Relaxed structures: Sr4Bi3

In Sr4Bi3, every Bi atom was replaced by P, As, Sn or Pb. Each began in the structure of Sr4Bi3, and the atoms and the lattice relaxed within its symmetry.

Sr4Sn3 (I-43d), held on the lattice of Sr4Bi3, relaxed in PBE (GPAW):
{"group": "I-43d", "cell": {"a": 10.222}, "sites": [["Sn", "12a", 0, 0.25, 0.375], ["Sr", "16c", 0.0738, 0.0738, 0.0738]]}
